Relaxed structures: PdPtS2

In PdPtS2, every S atom was replaced by Se or Te. Each began in the structure of PdPtS2, and the atoms and the lattice relaxed within its symmetry.

PdPtS2 (Pmmm), relaxed in r2SCAN (VASP):
{"group": "Pmmm", "cell": {"a": 3.497, "b": 3.498, "c": 6.141}, "sites": [["Pd", "1a", 0, 0, 0], ["Pt", "1h", 0.5, 0.5, 0.5], ["S", "2r", 0, 0.5, 0.2522]]}

PdPtS2 (Pmmm), relaxed in PBEsol (VASP):
{"group": "Pmmm", "cell": {"a": 3.465, "b": 3.481, "c": 6.084}, "sites": [["Pd", "1a", 0, 0, 0], ["Pt", "1h", 0.5, 0.5, 0.5], ["S", "2s", 0.5, 0, 0.252]]}

PdPtS2 (Pmmm), relaxed in MS-PBEl (VASP):
{"group": "Pmmm", "cell": {"a": 3.507, "b": 3.512, "c": 6.098}, "sites": [["Pd", "1a", 0, 0, 0], ["Pt", "1h", 0.5, 0.5, 0.5], ["S", "2r", 0, 0.5, 0.2528]]}

PdPtSe2 (Pmmm), relaxed in r2SCAN (VASP):
{"group": "Pmmm", "cell": {"a": 3.668, "b": 3.672, "c": 6.47}, "sites": [["Pd", "1a", 0, 0, 0], ["Pt", "1h", 0.5, 0.5, 0.5], ["Se", "2r", 0, 0.5, 0.252]]}

PdPtSe2 (Pmmm), relaxed in PBEsol (VASP):
{"group": "Pmmm", "cell": {"a": 3.636, "b": 3.656, "c": 6.426}, "sites": [["Pd", "1a", 0, 0, 0], ["Pt", "1h", 0.5, 0.5, 0.5], ["Se", "2s", 0.5, 0, 0.2521]]}

PdPtSe2 (Pmmm), relaxed in MS-PBEl (VASP):
{"group": "Pmmm", "cell": {"a": 3.682, "b": 3.694, "c": 6.392}, "sites": [["Pd", "1a", 0, 0, 0], ["Pt", "1h", 0.5, 0.5, 0.5], ["Se", "2r", 0, 0.5, 0.2521]]}

PdPtTe2 (Pmmm), relaxed in r2SCAN (VASP):
{"group": "Pmmm", "cell": {"a": 3.964, "b": 3.99, "c": 6.786}, "sites": [["Pd", "1a", 0, 0, 0], ["Pt", "1h", 0.5, 0.5, 0.5], ["Te", "2r", 0, 0.5, 0.2509]]}

PdPtTe2 (Pmmm), relaxed in MS-PBEl (VASP):
{"group": "Pmmm", "cell": {"a": 3.981, "b": 4.015, "c": 6.665}, "sites": [["Pd", "1a", 0, 0, 0], ["Pt", "1h", 0.5, 0.5, 0.5], ["Te", "2r", 0, 0.5, 0.2505]]}

PdPtSe2 (Pmmm), held on the lattice of PdPtS2, relaxed in r2SCAN (VASP):
{"group": "Pmmm", "cell": {"a": 3.497, "b": 3.497, "c": 6.142}, "sites": [["Pd", "1a", 0, 0, 0], ["Pt", "1h", 0.5, 0.5, 0.5], ["Se", "2r", 0, 0.5, 0.2492]]}

PdPtSe2 (Pmmm), held on the lattice of PdPtS2, relaxed in PBEsol (VASP):
{"group": "Pmmm", "cell": {"a": 3.465, "b": 3.481, "c": 6.086}, "sites": [["Pd", "1a", 0, 0, 0], ["Pt", "1h", 0.5, 0.5, 0.5], ["Se", "2s", 0.5, 0, 0.2492]]}

PdPtSe2 (Pmmm), held on the lattice of PdPtS2, relaxed in MS-PBEl (VASP):
{"group": "Pmmm", "cell": {"a": 3.508, "b": 3.512, "c": 6.098}, "sites": [["Pd", "1a", 0, 0, 0], ["Pt", "1h", 0.5, 0.5, 0.5], ["Se", "2r", 0, 0.5, 0.2493]]}
